Relaxed structures from a DFT study of Sb on Ga's site in GaAs (F-43m)

They can include metastable forms, forms that only their symmetry keeps from distorting, and reference structures, such as a clean host or a free molecule. Many lattices were held, and may come from another functional.

A supercell with the defect (32 As, 31 Ga and 1 Sb atoms, charge +1, net moment 1 μB), relaxed in r2SCAN:
64
Lattice="0 11.3437 0 -11.3437 0 0 0 0 11.3437" pbc="T T T"
Ga -5.671 -0.001 0.001
Ga -2.882 2.881 0.028
Ga -5.671 5.67 0.001
Ga 0 5.671 0.001
Ga -8.46 8.46 0.028
Sb 0 11.339 0
As -4.263 1.419 1.42
As -7.076 4.267 1.426
As -1.419 4.263 1.42
As -9.924 7.079 1.42
As -4.268 7.075 1.426
As -7.08 9.923 1.42
As -9.799 1.544 1.545
As -1.546 9.796 1.547
Ga -5.672 2.84 2.842
Ga -8.502 5.671 2.842
Ga -2.841 5.671 2.842
Ga -5.671 8.502 2.842
Ga -2.882 0.026 2.883
Ga -0.027 2.881 2.883
Ga -11.316 8.46 2.883
Ga -8.461 11.316 2.883
As -7.076 1.424 4.268
As -1.419 1.419 4.264
As -9.918 4.267 4.268
As -4.255 4.254 4.256
As -7.088 7.088 4.256
As -1.425 7.075 4.269
As -9.924 9.923 4.264
As -4.268 9.917 4.269
Ga -5.672 -0.001 5.672
Ga 0 -0.001 5.672
Ga -8.502 2.84 5.672
Ga -2.841 2.84 5.673
Ga -5.671 5.671 5.672
Ga 0 5.671 5.672
Ga -8.502 8.502 5.673
Ga -2.841 8.502 5.672
As -9.924 1.419 7.081
As -4.267 1.424 7.076
As -7.088 4.254 7.089
As -1.425 4.267 7.077
As -9.918 7.075 7.076
As -4.255 7.088 7.089
As -7.075 9.918 7.076
As -1.419 9.923 7.081
Ga -8.461 0.026 8.462
Ga -5.671 2.84 8.503
Ga -11.316 2.881 8.462
Ga -8.502 5.671 8.503
Ga -2.841 5.671 8.503
Ga -5.672 8.502 8.503
Ga -0.027 8.46 8.461
Ga -2.882 11.316 8.462
As -1.544 1.544 9.799
As -9.797 9.796 9.798
As -7.08 1.419 9.925
As -9.924 4.263 9.925
As -4.267 4.267 9.919
As -7.075 7.075 9.919
As -1.419 7.079 9.925
As -4.263 9.923 9.925
Ga -8.461 2.881 11.317
Ga -2.882 8.46 11.317

A supercell with the defect (108 As, 107 Ga and 1 Sb atoms, charge +1, net moment 1 μB), relaxed in r2SCAN:
216
Lattice="0 17.0155 0 -17.0155 0 0 0 0 17.0155" pbc="T T T"
Ga -11.33 0 0
Ga -5.688 0.001 -0.001
Ga -8.508 2.841 0
Ga -2.897 2.895 0.029
Ga -5.69 5.691 0.002
Ga 0 5.686 0
Ga -14.175 8.507 0
Ga -8.506 8.509 -0.001
Ga -2.84 8.507 0
Ga -11.324 11.325 0.002
Ga 0.001 11.327 -0.001
Ga -14.12 14.118 0.029
Ga -8.508 14.175 0
As -9.922 1.419 1.42
As -4.273 1.422 1.42
As -12.738 4.277 1.426
As -7.094 4.259 1.419
As -1.421 4.269 1.421
As -15.596 7.093 1.42
As -9.919 7.097 1.422
As -4.259 7.094 1.42
As -12.757 9.921 1.419
As -7.094 9.921 1.422
As -1.42 9.921 1.42
As -15.593 12.743 1.42
As -4.272 12.744 1.423
As -9.922 12.757 1.42
As -12.747 15.594 1.421
As -7.095 15.596 1.42
As -1.531 15.484 1.531
As -15.464 1.551 1.574
Ga -8.508 0 2.84
Ga -11.333 2.839 2.839
Ga -5.685 2.846 2.846
Ga -14.176 5.682 2.839
Ga -8.507 5.676 2.839
Ga -2.845 5.683 2.845
Ga -11.339 8.508 2.839
Ga -5.674 8.509 2.839
Ga 0 8.507 2.84
Ga -14.17 11.33 2.846
Ga -8.506 11.342 2.839
Ga -2.837 11.335 2.837
Ga -11.332 14.17 2.845
Ga -5.68 14.179 2.837
Ga -2.883 0.034 2.883
Ga -0.029 2.895 2.897
Ga -16.981 14.133 2.883
Ga -14.121 16.987 2.897
As -12.734 1.426 4.282
As -7.095 1.419 4.259
As -1.42 1.422 4.273
As -15.59 4.281 4.282
As -9.923 4.258 4.258
As -4.258 4.257 4.258
As -12.758 7.093 4.258
As -7.09 7.092 4.256
As -1.42 7.094 4.259
As -15.596 9.921 4.259
As -9.924 9.925 4.256
As -4.257 9.925 4.257
As -1.423 12.744 4.272
As -12.759 12.758 4.258
As -7.09 12.759 4.257
As -15.593 15.595 4.273
As -9.922 15.596 4.259
As -4.272 15.592 4.272
Ga -5.685 0.004 5.685
Ga 0.001 0.001 5.688
Ga -14.176 2.839 5.683
Ga -8.508 2.84 5.676
Ga -2.846 2.846 5.685
Ga -11.341 5.674 5.674
Ga -5.675 5.676 5.675
Ga -0.002 5.691 5.69
Ga -14.175 8.507 5.676
Ga -8.507 8.508 5.674
Ga -2.839 8.509 5.674
Ga -17.011 11.331 5.685
Ga -11.339 11.34 5.675
Ga -5.673 11.343 5.673
Ga -14.17 14.17 5.685
Ga -8.506 14.176 5.674
Ga -2.837 14.179 5.68
Ga -11.324 17.014 5.69
As -15.596 1.42 7.095
As -9.919 1.422 7.099
As -4.259 1.419 7.095
As -12.758 4.257 7.093
As -7.091 4.257 7.091
As -1.419 4.259 7.094
As -15.594 7.096 7.099
As -9.925 7.091 7.091
As -4.256 7.092 7.09
As -12.759 9.925 7.091
As -7.09 9.926 7.09
As -1.422 9.921 7.094
As -15.596 12.757 7.095
As -9.924 12.759 7.09
As -4.256 12.759 7.09
As -12.757 15.597 7.094
As -7.094 15.594 7.094
As -1.42 15.596 7.095
Ga -14.175 0 8.508
Ga -8.506 0.001 8.506
Ga -2.84 0 8.508
Ga -11.341 2.84 8.509
Ga -5.676 2.84 8.508
Ga 0 2.841 8.508
Ga -14.176 5.674 8.509
Ga -8.508 5.674 8.508
Ga -2.839 5.676 8.507
Ga -11.341 8.507 8.508
Ga -5.674 8.508 8.507
Ga 0.001 8.509 8.506
Ga -14.175 11.339 8.508
Ga -8.507 11.342 8.507
Ga -2.839 11.342 8.506
Ga -11.339 14.176 8.507
Ga -5.674 14.176 8.506
Ga 0 14.175 8.508
As -12.759 1.419 9.924
As -7.099 1.422 9.919
As -1.42 1.419 9.922
As -15.597 4.256 9.924
As -9.926 4.256 9.926
As -4.258 4.258 9.923
As -12.759 7.09 9.926
As -7.091 7.091 9.925
As -1.422 7.097 9.919
As -15.593 9.917 9.919
As -9.925 9.925 9.925
As -4.256 9.925 9.924
As -12.758 12.758 9.923
As -7.09 12.759 9.924
As -1.42 12.757 9.922
As -15.596 15.595 9.922
As -9.919 15.594 9.919
As -4.259 15.596 9.922
Ga -11.327 0.003 11.327
Ga 0 0 11.33
Ga -14.173 2.842 11.337
Ga -8.509 2.84 11.341
Ga -2.839 2.839 11.333
Ga -17.012 5.688 11.328
Ga -11.341 5.675 11.341
Ga -5.674 5.674 11.341
Ga -14.176 8.507 11.341
Ga -8.508 8.507 11.341
Ga -2.839 8.508 11.339
Ga -11.341 11.342 11.341
Ga -5.675 11.34 11.339
Ga -0.002 11.325 11.324
Ga -14.176 14.176 11.333
Ga -8.507 14.176 11.339
Ga -2.845 14.17 11.332
Ga -5.69 17.014 11.324
As -4.282 1.426 12.734
As -1.426 4.277 12.738
As -15.59 12.733 12.734
As -12.738 15.59 12.738
As -1.421 15.594 12.747
As -15.598 1.417 12.752
As -9.924 1.419 12.759
As -12.76 4.255 12.76
As -7.093 4.257 12.758
As -15.597 7.092 12.759
As -9.926 7.09 12.759
As -4.258 7.093 12.758
As -12.758 9.922 12.758
As -7.091 9.925 12.759
As -1.419 9.921 12.757
As -9.923 12.758 12.758
As -4.258 12.758 12.759
As -7.094 15.597 12.757
Ga -14.131 0.02 14.131
Ga -16.996 2.884 14.132
Ga -0.029 14.118 14.12
Ga -2.897 16.987 14.12
Ga -8.508 0 14.175
Ga -11.336 2.842 14.173
Ga -5.683 2.839 14.176
Ga -14.173 5.679 14.173
Ga -8.509 5.674 14.176
Ga -2.839 5.682 14.176
Ga -11.341 8.506 14.176
Ga -5.676 8.507 14.175
Ga 0 8.507 14.175
Ga -14.176 11.333 14.176
Ga -8.508 11.339 14.175
Ga -2.846 11.33 14.17
Ga -11.333 14.176 14.176
Ga -5.685 14.17 14.17
As -1.574 1.552 15.464
As -15.463 15.44 15.463
As -12.752 1.417 15.598
As -7.095 1.42 15.596
As -15.598 4.264 15.598
As -9.924 4.256 15.597
As -4.282 4.281 15.59
As -12.759 7.092 15.597
As -7.099 7.096 15.594
As -1.42 7.093 15.596
As -15.596 9.92 15.596
As -9.919 9.917 15.593
As -4.259 9.921 15.597
As -12.734 12.733 15.59
As -1.42 12.743 15.593
As -7.095 12.757 15.597
As -9.922 15.595 15.596
As -4.273 15.595 15.593
Sb -17.001 0.012 17.001
Ga -14.132 2.884 16.996
Ga -11.328 5.688 17.012
Ga -5.685 11.331 17.011
Ga -2.883 14.133 16.981

A supercell with the defect (32 As, 31 Ga and 1 Sb atoms, charge +1, net moment 1 μB), relaxed in HSE06 with r2SCAN's correction to the forces for the k-mesh:
64
Lattice="0 11.3332 0 -11.3332 0 0 0 0 11.3332" pbc="T T T"
Ga -5.668 -0.001 0.001
Ga -2.882 2.879 0.029
Ga -5.666 5.668 0.001
Ga -0.001 5.665 0.001
Ga -8.454 8.451 0.029
As -4.261 1.418 1.419
As -7.069 4.264 1.423
As -1.419 4.26 1.419
As -9.915 7.072 1.419
As -4.259 7.074 1.422
As -7.074 9.914 1.419
As -9.796 1.538 1.544
As -1.524 9.809 1.524
Ga -5.668 2.839 2.84
Ga -8.495 5.665 2.84
Ga -2.839 5.668 2.839
Ga -5.665 8.494 2.839
Ga -2.875 0.028 2.875
Ga -0.029 2.879 2.882
Ga -11.305 8.459 2.875
Ga -8.455 11.304 2.881
As -7.07 1.424 4.264
As -1.419 1.418 4.261
As -9.909 4.263 4.264
As -4.251 4.252 4.251
As -7.081 7.082 4.251
As -1.422 7.074 4.259
As -9.915 9.914 4.261
As -4.26 9.911 4.26
Ga -5.666 -0.001 5.666
Ga -0.001 -0.001 5.668
Ga -8.496 2.837 5.668
Ga -2.84 2.839 5.668
Ga -5.667 5.666 5.667
Ga -0.001 5.668 5.666
Ga -8.494 8.493 5.668
Ga -2.839 8.494 5.665
As -9.916 1.417 7.076
As -4.264 1.424 7.07
As -7.082 4.251 7.082
As -1.423 4.264 7.069
As -9.909 7.069 7.07
As -4.251 7.082 7.081
As -7.069 9.91 7.069
As -1.419 9.914 7.073
Ga -8.457 0.023 8.457
Ga -5.668 2.837 8.496
Ga -11.31 2.876 8.457
Ga -8.496 5.665 8.496
Ga -2.84 5.665 8.495
Ga -5.668 8.493 8.494
Ga -0.029 8.452 8.455
Ga -2.882 11.304 8.454
As -1.545 1.537 9.796
As -9.796 9.789 9.796
As -7.076 1.417 9.916
As -9.916 4.258 9.916
As -4.264 4.263 9.909
As -7.07 7.069 9.909
As -1.419 7.072 9.915
As -4.261 9.914 9.915
Sb -11.324 0.01 11.323
Ga -8.457 2.876 11.31
Ga -2.875 8.458 11.305

A supercell with the defect (32 As, 31 Ga and 1 Sb atoms, charge +1, net moment 1 μB), relaxed in PBEsol with r2SCAN's correction to the forces for the k-mesh:
64
Lattice="0 11.3667 0 -11.3667 0 0 0 0 11.3667" pbc="T T T"
Ga -5.682 0.001 -0.001
Ga -2.882 2.885 0.029
Ga -5.686 5.681 -0.001
Ga 0.001 5.685 -0.001
Ga -8.481 8.485 0.029
Sb -0.014 11.353 0.014
As -4.272 1.424 1.421
As -7.094 4.273 1.429
As -1.421 4.276 1.421
As -9.943 7.095 1.421
As -4.279 7.088 1.43
As -7.09 9.945 1.421
As -9.827 1.54 1.53
As -1.562 9.805 1.562
Ga -5.684 2.846 2.846
Ga -8.52 5.683 2.846
Ga -2.848 5.683 2.848
Ga -5.684 8.519 2.848
Ga -2.891 0.031 2.891
Ga -0.029 2.885 2.882
Ga -11.336 8.476 2.891
Ga -8.482 11.338 2.882
As -7.093 1.428 4.273
As -1.421 1.424 4.272
As -9.938 4.274 4.273
As -4.264 4.263 4.264
As -7.104 7.102 4.264
As -1.429 7.088 4.278
As -9.943 9.946 4.272
As -4.279 9.937 4.279
Ga -5.686 0.001 5.685
Ga 0.001 0.001 5.682
Ga -8.518 2.849 5.68
Ga -2.846 2.846 5.684
Ga -5.683 5.683 5.683
Ga 0.001 5.681 5.685
Ga -8.52 8.52 5.684
Ga -2.848 8.519 5.683
As -9.941 1.425 7.089
As -4.273 1.428 7.093
As -7.102 4.265 7.102
As -1.429 4.273 7.094
As -9.938 7.094 7.093
As -4.264 7.103 7.104
As -7.094 9.938 7.094
As -1.421 9.945 7.09
Ga -8.479 0.035 8.479
Ga -5.68 2.849 8.518
Ga -11.331 2.888 8.479
Ga -8.517 5.687 8.517
Ga -2.846 5.683 8.52
Ga -5.684 8.52 8.52
Ga -0.029 8.485 8.481
Ga -2.882 11.338 8.481
As -1.53 1.539 9.827
As -9.827 9.836 9.828
As -7.089 1.425 9.942
As -9.941 4.278 9.941
As -4.273 4.274 9.938
As -7.093 7.094 9.938
As -1.421 7.095 9.943
As -4.272 9.946 9.943
Ga -8.479 2.888 11.331
Ga -2.891 8.475 11.336
